Relaxed structures: MgV2O4

Biaxial strain was applied to MgV2O4 in the (001) plane. Positive strain is tensile. The atoms and the rest of the lattice relaxed, so that the only stress is the imposed one.

MgV2O4 (I41/amd), spin-polarized, relaxed in PBEsol:
{"group": "I4_1/amd", "origin": 2, "cell": {"a": 5.847, "c": 8.434}, "sites": [["Mg", "4a", 0, 0.25, 0.875], ["O", "16h", 0, 0.0181, 0.2604], ["V", "8d", 0, 0, 0.5]]}

MgV2O4 (I41/amd), -0.5% biaxial strain in the (001) plane, spin-polarized, relaxed in PBEsol:
{"group": "I4_1/amd", "origin": 2, "cell": {"a": 5.818, "c": 8.488}, "sites": [["Mg", "4a", 0, 0.25, 0.875], ["O", "16h", 0, 0.0167, 0.2616], ["V", "8d", 0, 0, 0.5]]}

MgV2O4 (I41/amd), +0.5% biaxial strain in the (001) plane, spin-polarized, relaxed in PBEsol:
{"group": "I4_1/amd", "origin": 2, "cell": {"a": 5.877, "c": 8.381}, "sites": [["Mg", "4a", 0, 0.25, 0.875], ["O", "16h", 0, 0.0196, 0.2592], ["V", "8d", 0, 0, 0.5]]}

MgV2O4 (I41/amd), +1% biaxial strain in the (001) plane, spin-polarized, relaxed in PBEsol:
{"group": "I4_1/amd", "origin": 2, "cell": {"a": 5.906, "c": 8.326}, "sites": [["Mg", "4b", 0, 0.25, 0.375], ["O", "16h", 0, 0.021, 0.7578], ["V", "8c", 0, 0, 0]]}

MgV2O4 (I41/amd), +1% biaxial strain in the (001) plane, other dimensions held, spin-polarized, relaxed in PBEsol:
{"group": "I4_1/amd", "origin": 2, "cell": {"a": 5.906, "c": 8.434}, "sites": [["Mg", "4a", 0, 0.25, 0.875], ["O", "16h", 0, 0.02, 0.2596], ["V", "8d", 0, 0, 0.5]]}
